Relaxed structures: GeSi3

Hydrostatic pressure was applied to GeSi3. The atoms and the lattice relaxed at each pressure.

GeSi3 (P21/m), relaxed in PBE (VASP):
{"group": "P2_1/m", "cell": {"a": 6.433, "b": 3.896, "c": 6.746, "beta": 90.02}, "sites": [["Ge", "2e", 0.0665, 0.75, 0.0887], ["Si", "2e", 0.0646, 0.25, 0.5782], ["Si", "2e", 0.4359, 0.25, 0.5817], ["Si", "2e", 0.4434, 0.75, 0.0849]]}

GeSi3 (P21/m), at 1.5 GPa, relaxed in PBE (VASP):
{"group": "P2_1/m", "cell": {"a": 6.397, "b": 3.873, "c": 6.705, "beta": 90.02}, "sites": [["Ge", "2e", 0.0666, 0.75, 0.0887], ["Si", "2e", 0.0647, 0.25, 0.5782], ["Si", "2e", 0.4359, 0.25, 0.5816], ["Si", "2e", 0.4434, 0.75, 0.0849]]}

GeSi3 (P21/m), at 3 GPa, relaxed in PBE (VASP):
{"group": "P2_1/m", "cell": {"a": 6.363, "b": 3.852, "c": 6.668, "beta": 90.02}, "sites": [["Ge", "2e", 0.0667, 0.75, 0.0888], ["Si", "2e", 0.0648, 0.25, 0.5782], ["Si", "2e", 0.4358, 0.25, 0.5816], ["Si", "2e", 0.4434, 0.75, 0.0849]]}

GeSi3 (P21/m), at 4.5 GPa, relaxed in PBE (VASP):
{"group": "P2_1/m", "cell": {"a": 6.332, "b": 3.832, "c": 6.633, "beta": 90.03}, "sites": [["Ge", "2e", 0.0668, 0.75, 0.0888], ["Si", "2e", 0.0649, 0.25, 0.5782], ["Si", "2e", 0.4358, 0.25, 0.5815], ["Si", "2e", 0.4434, 0.75, 0.085]]}
